Monoclinic Y2CoSn3 from first principles

The starting structure is a calculated one from the Alexandria database (agm005817862).

Our DFT code relaxed the cell in r2SCAN, with our DFT code's soft PAW datasets, plane waves to 500 eV, Gaussian smearing of 0.1 eV. A copy was also relaxed with the hybrid HSE06 (our DFT code).

Computing times, on virtual CPUs of a shared AMD EPYC server
Method | k-points | One run
r2SCAN (our DFT code) | 10×10×7 | 2.4 min on 2 CPUs
r2SCAN+rVV10 (our DFT code) | 10×10×7 | 2.5 min on 1 CPU
HSE06 (our DFT code) | 8×8×6 | 1.7 min on 8 CPUs
PBEsol+DMFT (w2dynamics) | 8×8×8 | not given
One run is the wall time to compute the 6-atom cell from scratch, at fixed geometry with those k-points, plus any analysis of its bands, orbitals and charges, which differs between methods. DMFT's k-points and times are for primitive cells, which can have fewer atoms, and one run covers its bands and all the iterations of its loop.

The properties listed below are for a state with no moment on Co. The plasma energy is the unscreened one, from the bands' slopes on the Fermi surface, which was sampled on a fine grid of its own, and not on the k-mesh. It is not the plasmon's energy, which is shifted by transitions between bands. Among metals that have been measured, Drude fits to optical data mostly come within 10% of such values for simple and noble metals. They are up to about 40% lower for transition metals and their compounds, and lower still for strongly correlated ones. The mean over directions is a root mean square. The resistivity is only the part that phonons cause in a perfect, ordered crystal, by the Boltzmann equation with harmonic phonons and no thermal expansion. In tests, half of 74 compounds measured 1.1 to 2 times r2SCAN's value, or 1.2 to 2.1 times PBEsol's, in part from their defects. A quarter measured more, carbides often several times as much, and a few about a third less than was computed. The mean over directions is the inverse of the mean conductivity, and is near a polycrystal's value. HSE06 tends to make a metal's bands too wide and its moments too large, so a GGA is often nearer to measurement.

The crystal is monoclinic (Cm). Its primitive cell in POSCAR format:
Y2CoSn3
1.0
5.4522 -2.2675 -0.0057
5.4522 2.2675 -0.0057
-4.5844 0 5.6228
Co Y Sn
1 2 3
Direct
0.6271 0.6271 0.4487
0.0005 0.0005 0.0001
0.8703 0.8703 0.399
0.6118 0.6118 0.7904
0.3436 0.3436 0.0911
0.2454 0.2454 0.5753

At 0 K, r2SCAN finds no imaginary vibration in a supercell of 108 atoms.

Property | r2SCAN | HSE06
Formation energy (eV/atom) | −0.499 | −0.459
Volume per atom (Å³) | 23.15 | 22.91
Resistivity from phonons at 300 K (mean over directions), in μΩ cm | 79.0 | n/a
Drude plasma energy (mean over directions), in eV | 2.71 | n/a

It has no band gap in r2SCAN, and the states at the Fermi level are mainly Y d and Co d. It has none in HSE06 either. N12 in the program VASP disagrees on the formation energy, giving −0.648 eV/atom. Dynamical mean-field theory (PBEsol+DMFT in w2dynamics; U = 7.3 eV and J = 0.88 eV on Co d) describes the paramagnet at 600 K. Such results depend on U and J. The paramagnet is a Fermi liquid. It has a mass enhancement of 1.2 and no large unscreened d moment.